Relaxed structures: CdBe4Au3

The amount of Zn in CdBe4Au3 was varied, by putting it in place of one Be atom (13-fold site) in cells of 32, 16 and 8 atoms. In each cell the atoms and the lattice relaxed.

CdBe4Au3 (R3), relaxed in PBEsol (GPAW):
{"group": "R3", "cell": {"a": 6.599, "c": 8.348}, "sites": [["Au", "9b", 0.0979, 0.7077, 0.0515], ["Be", "3a", 0, 0, 0.1667], ["Be", "9b", 0.0232, 0.2488, 0.6083], ["Cd", "3a", 0, 0, 0.8539]]}

CdBe4Au3 (R3), relaxed in SCAN (VASP):
{"group": "R3", "cell": {"a": 6.573, "c": 8.274}, "sites": [["Au", "9b", 0.0965, 0.7044, 0.0517], ["Be", "3a", 0, 0, 0.1692], ["Be", "9b", 0.0209, 0.2511, 0.6071], ["Cd", "3a", 0, 0, 0.8545]]}

Zn substituting for Be (13-fold site) in CdBe4Au3 (R3), 6.25% Zn, relaxed in r2SCAN (VASP):
{"group": "R3", "cell": {"a": 13.189, "c": 8.629}, "sites": [["Au", "9b", 0.0487, 0.6941, 0.9502], ["Au", "9b", 0.0526, 0.2023, 0.9559], ["Au", "9b", 0.1421, 0.0219, 0.6036], ["Au", "9b", 0.1445, 0.4524, 0.9482], ["Be", "9b", 0.0112, 0.89, 0.3892], ["Be", "9b", 0.0122, 0.397, 0.3942], ["Be", "9b", 0.0544, 0.8255, 0.7263], ["Be", "9b", 0.1638, 0.8299, 0.1667], ["Be", "9b", 0.1766, 0.7277, 0.7309], ["Cd", "3a", 0, 0, 0.1447], ["Cd", "9b", 0.1691, 0.8306, 0.4763], ["Zn", "3a", 0, 0, 0.8308]]}

Zn substituting for Be (13-fold site) in CdBe4Au3 (R3), 6.25% Zn, relaxed in PBE (VASP):
{"group": "R3", "cell": {"a": 13.258, "c": 8.681}, "sites": [["Au", "9b", 0.0487, 0.6935, 0.9502], ["Au", "9b", 0.0535, 0.2029, 0.9562], ["Au", "9b", 0.1425, 0.0224, 0.6019], ["Au", "9b", 0.1438, 0.4525, 0.9476], ["Be", "9b", 0.0112, 0.8887, 0.3889], ["Be", "9b", 0.0122, 0.397, 0.3944], ["Be", "9b", 0.0552, 0.826, 0.7264], ["Be", "9b", 0.1637, 0.8296, 0.1665], ["Be", "9b", 0.1765, 0.7276, 0.7317], ["Cd", "3a", 0, 0, 0.146], ["Cd", "9b", 0.1696, 0.8302, 0.4775], ["Zn", "3a", 0, 0, 0.8301]]}

Zn substituting for Be (13-fold site) in CdBe4Au3 (R3), 12.5% Zn, relaxed in r2SCAN (VASP):
{"group": "R3", "cell": {"a": 6.644, "c": 17.298}, "sites": [["Au", "9b", 0.0221, 0.2617, 0.691], ["Au", "9b", 0.0446, 0.2848, 0.1951], ["Be", "3a", 0, 0, 0.584], ["Be", "9b", 0.122, 0.6833, 0.4699], ["Be", "9b", 0.1316, 0.6955, 0.9692], ["Cd", "3a", 0, 0, 0.4303], ["Cd", "3a", 0, 0, 0.9278], ["Zn", "3a", 0, 0, 0.0823]]}

Zn substituting for Be (13-fold site) in CdBe4Au3 (R3), 12.5% Zn, relaxed in PBE (VASP):
{"group": "R3", "cell": {"a": 6.682, "c": 17.407}, "sites": [["Au", "9b", 0.0932, 0.3805, 0.4711], ["Au", "9b", 0.0933, 0.4061, 0.9756], ["Be", "3a", 0, 0, 0.4158], ["Be", "9b", 0.0159, 0.7883, 0.1969], ["Be", "9b", 0.0294, 0.7986, 0.6976], ["Cd", "3a", 0, 0, 0.0728], ["Cd", "3a", 0, 0, 0.57], ["Zn", "3a", 0, 0, 0.9177]]}

Zn substituting for Be (13-fold site) in CdBe4Au3 (R3), 25% Zn, relaxed in r2SCAN (VASP):
{"group": "R3", "cell": {"a": 6.702, "c": 8.831}, "sites": [["Au", "9b", 0.083, 0.6772, 0.0539], ["Be", "9b", 0.029, 0.2245, 0.6052], ["Cd", "3a", 0, 0, 0.8623], ["Zn", "3a", 0, 0, 0.1603]]}

Zn substituting for Be (13-fold site) in CdBe4Au3 (R3), 25% Zn, relaxed in PBE (VASP):
{"group": "R3", "cell": {"a": 6.748, "c": 8.905}, "sites": [["Au", "9b", 0.0816, 0.6741, 0.0543], ["Be", "9b", 0.0297, 0.2244, 0.605], ["Cd", "3a", 0, 0, 0.8622], ["Zn", "3a", 0, 0, 0.1599]]}

Zn substituting for Be (13-fold site) in CdBe4Au3 (R3), 25% Zn, relaxed in PBEsol (GPAW):
{"group": "R3", "cell": {"a": 6.685, "c": 8.689}, "sites": [["Au", "9b", 0.0856, 0.6822, 0.0547], ["Be", "9b", 0.0288, 0.2385, 0.6066], ["Cd", "3a", 0, 0, 0.857], ["Zn", "3a", 0, 0, 0.1591]]}

Zn substituting for Be (13-fold site) in CdBe4Au3 (R3), 25% Zn, relaxed in SCAN (VASP):
{"group": "R3", "cell": {"a": 6.644, "c": 8.671}, "sites": [["Au", "9b", 0.0854, 0.6813, 0.0557], ["Be", "9b", 0.0269, 0.2388, 0.6053], ["Cd", "3a", 0, 0, 0.857], ["Zn", "3a", 0, 0, 0.16]]}
